Relaxed structures: ZnGa2Se4

In ZnGa2Se4, one Zn atom in 5 was replaced by Cu, Ag or In. All runs used one cell of 35 atoms, in which the atoms and the lattice relaxed.

Cu substituting for Zn in ZnGa2Se4 (I-4), 1 in 5, relaxed in r2SCAN:
{"group": "I-4", "cell": {"a": 12.449, "c": 10.867}, "sites": [["Cu", "2a", 0, 0, 0], ["Ga", "2b", 0, 0, 0.5], ["Ga", "2c", 0, 0.5, 0.25], ["Ga", "8g", 0.0981, 0.8, 0.7522], ["Ga", "8g", 0.1008, 0.3008, 0.9999], ["Se", "8g", 0.0431, 0.1493, 0.3662], ["Se", "8g", 0.0486, 0.6435, 0.6323], ["Se", "8g", 0.0502, 0.6572, 0.1327], ["Se", "8g", 0.0562, 0.1484, 0.8734], ["Se", "8g", 0.2425, 0.7509, 0.3664], ["Zn", "8g", 0.1003, 0.299, 0.4989]]}

Cu substituting for Zn in ZnGa2Se4 (I-4), 1 in 5, relaxed in PBEsol:
{"group": "I-4", "cell": {"a": 12.281, "c": 10.822}, "sites": [["Cu", "2a", 0, 0, 0], ["Ga", "2b", 0, 0, 0.5], ["Ga", "2c", 0, 0.5, 0.25], ["Ga", "8g", 0.0979, 0.8002, 0.7516], ["Ga", "8g", 0.1005, 0.2994, 0.9996], ["Se", "8g", 0.0393, 0.1515, 0.3644], ["Se", "8g", 0.0474, 0.6396, 0.6342], ["Se", "8g", 0.0521, 0.661, 0.1347], ["Se", "8g", 0.0596, 0.145, 0.8703], ["Se", "8g", 0.2394, 0.7526, 0.3644], ["Zn", "8g", 0.1001, 0.2994, 0.4992]]}

Ag substituting for Zn in ZnGa2Se4 (I-4), 1 in 5, relaxed in r2SCAN:
{"group": "I-4", "cell": {"a": 12.545, "c": 10.859}, "sites": [["Ag", "2a", 0, 0, 0], ["Ga", "2b", 0, 0, 0.5], ["Ga", "2c", 0, 0.5, 0.25], ["Ga", "8g", 0.0969, 0.7971, 0.7507], ["Ga", "8g", 0.0995, 0.3034, 0.0006], ["Se", "8g", 0.0457, 0.1477, 0.3659], ["Se", "8g", 0.046, 0.6433, 0.6289], ["Se", "8g", 0.0506, 0.6568, 0.134], ["Se", "8g", 0.0618, 0.1586, 0.8641], ["Se", "8g", 0.2444, 0.7493, 0.3676], ["Zn", "8g", 0.1021, 0.2978, 0.4972]]}

Ag substituting for Zn in ZnGa2Se4 (I-4), 1 in 5, relaxed in PBEsol:
{"group": "I-4", "cell": {"a": 12.367, "c": 10.821}, "sites": [["Ag", "2a", 0, 0, 0], ["Ga", "2b", 0, 0, 0.5], ["Ga", "2c", 0, 0.5, 0.25], ["Ga", "8g", 0.097, 0.7976, 0.7503], ["Ga", "8g", 0.0993, 0.3018, 0.9999], ["Se", "8g", 0.0418, 0.1501, 0.3642], ["Se", "8g", 0.0449, 0.6395, 0.6313], ["Se", "8g", 0.0524, 0.6606, 0.1357], ["Se", "8g", 0.0652, 0.1549, 0.8609], ["Se", "8g", 0.2411, 0.751, 0.3656], ["Zn", "8g", 0.1017, 0.2983, 0.4978]]}

In substituting for Zn in ZnGa2Se4 (I-4), 1 in 5, relaxed in r2SCAN:
{"group": "I-4", "cell": {"a": 12.635, "c": 10.93}, "sites": [["Ga", "2b", 0, 0, 0.5], ["Ga", "2c", 0, 0.5, 0.25], ["Ga", "8g", 0.0986, 0.3051, 0.0024], ["Ga", "8g", 0.0998, 0.7957, 0.7461], ["In", "2a", 0, 0, 0], ["Se", "8g", 0.0463, 0.6433, 0.6277], ["Se", "8g", 0.0468, 0.1479, 0.368], ["Se", "8g", 0.051, 0.6556, 0.1342], ["Se", "8g", 0.0614, 0.1639, 0.8574], ["Se", "8g", 0.2459, 0.748, 0.3688], ["Zn", "8g", 0.1026, 0.2986, 0.4984]]}

In substituting for Zn in ZnGa2Se4 (I-4), 1 in 5, relaxed in PBEsol:
{"group": "I-4", "cell": {"a": 12.48, "c": 10.863}, "sites": [["Ga", "2b", 0, 0, 0.5], ["Ga", "2c", 0, 0.5, 0.25], ["Ga", "8g", 0.0988, 0.3048, 0.0025], ["Ga", "8g", 0.1002, 0.7962, 0.7457], ["In", "2a", 0, 0, 0], ["Se", "8g", 0.0431, 0.1501, 0.3661], ["Se", "8g", 0.0448, 0.6398, 0.6306], ["Se", "8g", 0.0529, 0.659, 0.1363], ["Se", "8g", 0.0644, 0.1612, 0.8553], ["Se", "8g", 0.2426, 0.7503, 0.3663], ["Zn", "8g", 0.1022, 0.299, 0.4985]]}
